Relaxed structures: Y6In2C

Films of Y6In2C with (111) faces were cut to different thicknesses. Each has the bulk's composition, and bare surfaces. Indices refer to the conventional cell of the ordered crystal (Fm-3m). The in-plane lattice was held at the bulk's, and all atoms relaxed.

The (111) surface of Y6In2C (Fm-3m), 5.6 Å film, relaxed in r2SCAN:
9
Lattice="6.9375 0 0 -3.4687 6.008 0 0 0 15.7948" pbc="T T F"
Y 3.469 0.064 6.445
Y 1.79 2.972 6.445
Y 5.148 2.972 6.445
In 0 0 6.731
C 3.469 2.003 7.897
In 0 4.005 9.064
Y 1.79 1.033 9.35
Y 5.148 1.033 9.35
Y 3.469 3.941 9.35

The (111) surface of Y6In2C (Fm-3m), 5.6 Å film, relaxed in PBEsol:
9
Lattice="6.847 0 0 -3.4235 5.9296 0 0 0 15.7948" pbc="T T F"
Y 3.423 0.064 6.46
Y 1.767 2.933 6.46
Y 5.08 2.933 6.46
In 0 0 6.751
C 3.423 1.977 7.897
In 0 3.953 9.044
Y 1.767 1.02 9.334
Y 5.08 1.02 9.334
Y 3.423 3.889 9.334

The (111) surface of Y6In2C (Fm-3m), 11.2 Å film, relaxed in r2SCAN:
18
Lattice="6.9375 0 0 -3.4687 6.008 0 0 0 21.3843" pbc="T T F"
Y 3.469 0.053 6.366
Y 1.78 2.978 6.366
Y 5.158 2.978 6.366
In 0 0 6.616
C 3.469 2.003 7.87
Y 1.78 1.027 9.227
Y 5.158 1.027 9.227
Y 3.469 3.953 9.227
In 0 4.005 9.251
In 3.469 2.003 12.133
Y 0 2.055 12.158
Y -1.689 4.981 12.158
Y 1.689 4.981 12.158
C 0 4.005 13.514
In 0 0 14.768
Y -1.689 3.03 15.018
Y 1.689 3.03 15.018
Y 0 5.955 15.018

The (111) surface of Y6In2C (Fm-3m), 11.2 Å film, relaxed in PBEsol:
18
Lattice="6.847 0 0 -3.4235 5.9296 0 0 0 21.3843" pbc="T T F"
Y 3.423 0.046 6.448
Y 1.752 2.942 6.448
Y 5.095 2.942 6.448
In 0 0 6.669
C 3.423 1.977 7.907
Y 1.754 1.012 9.26
Y 5.093 1.012 9.26
Y 3.423 3.905 9.26
In 0 3.953 9.261
Y 0 2.025 12.125
In 3.423 1.977 12.123
Y -1.67 4.917 12.125
Y 1.67 4.917 12.125
C 0 3.953 13.477
In 0 0 14.715
Y -1.672 2.988 14.936
Y 1.672 2.988 14.936
Y 0 5.883 14.936

The (111) surface of Y6In2C (Fm-3m), 16.8 Å film, relaxed in r2SCAN:
27
Lattice="6.9375 0 0 -3.4687 6.008 0 0 0 26.9739" pbc="T T F"
Y 3.469 0.053 6.332
Y 1.78 2.978 6.332
Y 5.157 2.978 6.332
In 0 0 6.577
C 3.469 2.003 7.832
Y 1.779 1.027 9.188
Y 5.158 1.027 9.188
In 0 4.005 9.201
Y 3.469 3.954 9.188
Y 0 2.044 12.098
In 3.469 2.003 12.066
Y -1.698 4.986 12.098
Y 1.698 4.986 12.098
C 0 4.005 13.487
In 0 0 14.908
Y -1.698 3.025 14.876
Y 1.698 3.025 14.876
Y 0 5.966 14.876
Y 1.69 0.975 17.786
Y 5.248 0.975 17.786
In 0 4.005 17.772
Y 3.469 4.057 17.786
C 0 0 19.142
In 3.469 2.003 20.397
Y 0 1.95 20.642
Y -1.78 5.033 20.642
Y 1.78 5.033 20.642

The (111) surface of Y6In2C (Fm-3m), 16.8 Å film, relaxed in PBEsol:
27
Lattice="6.847 0 0 -3.4235 5.9296 0 0 0 26.9739" pbc="T T F"
Y 3.423 0.047 6.449
Y 1.752 2.941 6.449
Y 5.095 2.941 6.449
In 0 0 6.669
C 3.423 1.977 7.904
Y 1.753 1.012 9.263
Y 5.094 1.012 9.263
Y 3.423 3.905 9.263
In 0 3.953 9.251
Y 0 2.013 12.116
In 3.423 1.977 12.083
Y -1.68 4.923 12.116
Y 1.68 4.923 12.116
C 0 3.953 13.487
In 0 0 14.891
Y -1.68 2.983 14.858
Y 1.68 2.983 14.858
Y 0 5.894 14.858
Y 1.67 0.964 17.711
Y 5.177 0.964 17.711
In 0 3.953 17.723
Y 3.423 4.001 17.711
C 0 0 19.07
In 3.423 1.977 20.305
Y 0 1.93 20.525
Y -1.752 4.965 20.525
Y 1.752 4.965 20.525

The (111) surface of Y6In2C (Fm-3m), 22.4 Å film, relaxed in r2SCAN:
36
Lattice="6.9375 0 0 -3.4687 6.008 0 0 0 32.5635" pbc="T T F"
Y 3.469 0.053 6.296
Y 1.78 2.978 6.296
Y 5.158 2.978 6.296
In 0 0 6.541
C 3.469 2.003 7.794
Y 1.779 1.027 9.151
Y 5.159 1.027 9.151
In 0 4.005 9.164
Y 3.469 3.954 9.151
In 3.469 2.003 12.026
Y 0 2.045 12.061
Y -1.698 4.986 12.061
Y 1.698 4.986 12.061
C 0 4.005 13.45
Y -1.699 3.025 14.837
Y 1.699 3.025 14.837
Y 0 5.967 14.837
In 0 0 14.863
Y 1.699 0.981 17.726
Y 5.239 0.981 17.726
In 0 4.005 17.7
Y 3.469 4.047 17.726
C 0 0 19.114
Y 0 1.96 20.502
In 3.469 2.003 20.537
Y -1.771 5.028 20.502
Y 1.771 5.028 20.502
In 0 0 23.4
Y 3.469 0.051 23.412
Y 1.779 2.978 23.412
Y 5.159 2.978 23.412
C 3.469 2.003 24.769
In 0 4.005 26.022
Y 1.78 1.028 26.268
Y 5.158 1.028 26.268
Y 3.469 3.953 26.268

The (111) surface of Y6In2C (Fm-3m), 22.4 Å film, relaxed in PBEsol:
36
Lattice="6.847 0 0 -3.4235 5.9296 0 0 0 32.5635" pbc="T T F"
Y 3.423 0.047 6.45
Y 1.752 2.941 6.45
Y 5.095 2.941 6.45
In 0 0 6.671
C 3.423 1.977 7.904
Y 1.753 1.012 9.263
Y 5.094 1.012 9.263
Y 3.423 3.905 9.263
In 0 3.953 9.252
Y 0 2.013 12.117
In 3.423 1.977 12.083
Y -1.68 4.923 12.117
Y 1.68 4.923 12.117
C 0 3.953 13.486
In 0 0 14.884
Y -1.681 2.982 14.86
Y 1.681 2.982 14.86
Y 0 5.894 14.86
Y 1.681 0.971 17.704
Y 5.166 0.971 17.704
In 0 3.953 17.68
Y 3.423 3.988 17.704
C 0 0 19.077
Y 0 1.94 20.447
Y -1.743 4.96 20.447
Y 1.743 4.96 20.447
In 3.423 1.977 20.48
In 0 0 23.311
Y 3.423 0.048 23.301
Y 1.753 2.941 23.301
Y 5.094 2.941 23.301
C 3.423 1.977 24.66
In 0 3.953 25.893
Y 1.752 1.012 26.114
Y 5.095 1.012 26.114
Y 3.423 3.906 26.114
